Tetragonal Hf2Zr3Zn from first principles

The starting structure is a calculated one from the Alexandria database (agm003438238).

Our DFT code relaxed the cell in r2SCAN, with our DFT code's soft PAW datasets, plane waves to 500 eV, Gaussian smearing of 0.1 eV. A copy was also relaxed with PBEsol (our DFT code).

Computing times, on virtual CPUs of a shared AMD EPYC server
Method | k-points | One run
r2SCAN (our DFT code) | 12×12×3 | 64 s on 1 CPU
PBEsol (our DFT code) | 12×12×3 | 33 s on 1 CPU
rSCAN (VASP) | 12×12×3 | not given
MS-B86bl (VASP) | 12×12×3 | not given
HSE06 (our DFT code) | 10×10×3 | 61 s on 6 CPUs
HSE12s+SOC (our DFT code) | 10×10×3 | 2.1 min on 16 CPUs
One run is the wall time to compute the 6-atom cell from scratch, at fixed geometry with those k-points, plus any analysis of its bands, orbitals and charges, which differs between methods.

The plasma energy is the unscreened one, from the bands' slopes on the Fermi surface, which was sampled on a fine grid of its own, and not on the k-mesh. It is not the plasmon's energy, which is shifted by transitions between bands. Among metals that have been measured, Drude fits to optical data mostly come within 10% of such values for simple and noble metals. They are up to about 40% lower for transition metals and their compounds, and lower still for strongly correlated ones. The mean over directions is a root mean square. Spin-orbit coupling can matter with Hf: in tests on metals with 5d elements, it lowered the plasma energy by 5% typically and 17% at most. The resistivity is only the part that phonons cause in a perfect, ordered crystal, by the Boltzmann equation with harmonic phonons and no thermal expansion. In tests, half of 74 compounds measured 1.1 to 2 times r2SCAN's value, or 1.2 to 2.1 times PBEsol's, in part from their defects. A quarter measured more, carbides often several times as much, and a few about a third less than was computed. Spin-orbit coupling is left out, and can matter with Hf: in tests with Ta, W, Re, Ir and Pt, leaving it out put the resistivity 4 to 36% low. With a mean free path under about 3 nm a real metal's resistivity begins to saturate. That is left out, and may be why PBEsol puts titanium's and vanadium's about 25% high. Vanadium's is 60% high in r2SCAN, which makes its coupling too strong. The mean over directions is the inverse of the mean conductivity, and is near a polycrystal's value.

The crystal is tetragonal (P4/mmm). Its primitive cell in POSCAR format:
Hf2Zr3Zn
1.0
3.2161 0 0
0 3.2161 0
0 0 12.4952
Zn Zr Hf
1 3 2
Direct
0 0 0.5
0.5 0.5 0
0.5 0.5 0.3536
0.5 0.5 0.6464
0 0 0.1805
0 0 0.8195

Property | r2SCAN | PBEsol
Formation energy (eV/atom) | −0.071 | −0.071
Volume per atom (Å³) | 21.54 | 20.68
Resistivity from phonons at 300 K (mean over directions), in μΩ cm | 69.1 | 68.6
Drude plasma energy (mean over directions), in eV | 4.21 | 4.38

It has no band gap in r2SCAN, and the states at the Fermi level are mainly Zr d and Hf d. It has none in HSE06 or HSE12s+SOC either.

At 0 K, r2SCAN finds no imaginary vibration in a supercell of 192 atoms.